Monoclinic CuAg3Hg2Sn2Te8 from first principles

This crystal was built from Cu2HgSnTe4 (I-42m) by replacing 75% of the Cu by Ag in an ordered pattern.

We optimised the atoms and lattice with plane-wave PBEsol in GPAW, keeping the symmetry. We then ran the hybrid HSE06 (VASP) and the hybrid HSE12 (VASP) on the result. For comparison we relaxed it with the machine-learned potential PET-MAD-S 1.6.

Computing times, on virtual CPUs of a shared Intel Xeon server
Method | k-points | One run
PBEsol (GPAW) | 3×3×3 | 2.6 min on 8 CPUs
HSE06 (VASP) | 2×2×2 | not given
HSE12 (VASP) | 2×2×2 | not given
PET-MAD-S 1.6 | n/a | under 1 s on 1 CPU
One run is the wall time to compute the 16-atom cell from scratch, at fixed geometry with those k-points, plus any analysis of its bands, orbitals and charges, which differs between methods.

Spin-orbit coupling is left out of the properties listed below, though the crystal holds Hg and Te. HSE12 is a refit of the screened hybrid HSE06, with more exact exchange.

The crystal is monoclinic, C2 (No. 5), with a = 9.004 Å, b = 12.536 Å, c = 9.038 Å, β = 90.0°. Its sites are Ag 2a (0, 0.4948, 0), 2b (0, 0.0043, 1/2), 2a (0, 0.0015, 0); Cu 2b (0, 0.4983, 1/2); Sn 4c (0.251, 0.2498, 0.746); Te 4c (0.249, 0.6203, 0.002), 4c (0.263, 0.1105, 0.503), 4c (0.003, 0.3870, 0.737), 4c (0.002, 0.8831, 0.251); Hg 4c (0.248, 0.2498, 0.255). Cu has 4 Te at 2.55 to 2.56 Å; Ag has 4 Te at 2.71 to 2.74 Å; Sn has 4 Te at 2.78 to 2.82 Å.

At 0 K, PET-MAD-S 1.6 finds no imaginary vibration in a supercell of 64 atoms.

Property | Method and value
Band gap (eV) | PBEsol gives 0.00, HSE06 gives 0.29, HSE12 gives 0.52
Formation energy (eV/atom) | PBEsol gives −0.110, PET-MAD-S 1.6 gives −0.188
Volume per atom (Å³) | PBEsol gives 31.88, PET-MAD-S 1.6 gives 33.11
Bulk modulus (GPa) | PET-MAD-S 1.6 gives 43

It has no band gap in PBEsol.